Relaxed structures: La2CCl

In La2CCl, every Cl atom was replaced by H or F. Each began in the structure of La2CCl, and the atoms and the lattice relaxed within its symmetry.

La2CCl (R-3m), relaxed in PBEsol (VASP):
{"group": "R-3m", "cell": {"a": 3.813, "c": 21.595}, "sites": [["C", "3b", 0, 0, 0.5], ["Cl", "3a", 0, 0, 0], ["La", "6c", 0, 0, 0.2323]]}

La2CF (R-3m), relaxed in PBEsol (VASP):
{"group": "R-3m", "cell": {"a": 3.762, "c": 18.492}, "sites": [["C", "3b", 0, 0, 0.5], ["F", "3a", 0, 0, 0], ["La", "6c", 0, 0, 0.2438]]}
